Relaxed structures: Fe3Co3Ni

In Fe3Co3Ni, every Fe atom was replaced by Mn, Ru or Pd. Each began in the structure of Fe3Co3Ni, and the atoms and the lattice relaxed within its symmetry.

Fe3Co3Ni (Fmm2), spin-polarized, relaxed in r2SCAN:
{"group": "Fmm2", "cell": {"a": 2.854, "b": 3.984, "c": 27.737}, "sites": [["Co", "4a", 0, 0, 0.1443], ["Co", "4a", 0, 0, 0.4278], ["Co", "4a", 0, 0, 0.8561], ["Fe", "4a", 0, 0, 0.285], ["Fe", "4a", 0, 0, 0.5731], ["Fe", "4a", 0, 0, 0.9991], ["Ni", "4a", 0, 0, 0.7146]]}

Ru3Co3Ni (I4mm), spin-polarized, relaxed in r2SCAN (doubtful):
{"group": "I4mm", "cell": {"a": 2.627, "c": 24.868}, "sites": [["Co", "2a", 0, 0, 0.1469], ["Co", "2a", 0, 0, 0.4237], ["Co", "2a", 0, 0, 0.8594], ["Ni", "2a", 0, 0, 0.7127], ["Ru", "2a", 0, 0, 0.2861], ["Ru", "2a", 0, 0, 0.573], ["Ru", "2a", 0, 0, 0.9982]]}

Pd3Co3Ni (I4mm), spin-polarized, relaxed in r2SCAN:
{"group": "I4mm", "cell": {"a": 2.648, "c": 25.217}, "sites": [["Co", "2a", 0, 0, 0.1505], ["Co", "2a", 0, 0, 0.4211], ["Co", "2a", 0, 0, 0.8593], ["Ni", "2a", 0, 0, 0.7113], ["Pd", "2a", 0, 0, 0.2858], ["Pd", "2a", 0, 0, 0.5782], ["Pd", "2a", 0, 0, 0.994]]}

Pd3Co3Ni (Fmm2), held on the lattice of Fe3Co3Ni, spin-polarized, relaxed in PBEsol:
{"group": "Fmm2", "cell": {"a": 2.844, "b": 3.905, "c": 27.297}, "sites": [["Co", "4a", 0, 0, 0.149], ["Co", "4a", 0, 0, 0.4222], ["Co", "4a", 0, 0, 0.8591], ["Ni", "4a", 0, 0, 0.7127], ["Pd", "4a", 0, 0, 0.2856], ["Pd", "4a", 0, 0, 0.5761], ["Pd", "4a", 0, 0, 0.9953]]}

Pd3Co3Ni (Fmm2), held on the lattice of Fe3Co3Ni, spin-polarized, relaxed in r2SCAN:
{"group": "Fmm2", "cell": {"a": 2.854, "b": 3.984, "c": 27.738}, "sites": [["Co", "4a", 0, 0, 0.149], ["Co", "4a", 0, 0, 0.4228], ["Co", "4a", 0, 0, 0.8584], ["Ni", "4a", 0, 0, 0.7127], ["Pd", "4a", 0, 0, 0.2852], ["Pd", "4a", 0, 0, 0.5763], ["Pd", "4a", 0, 0, 0.9956]]}
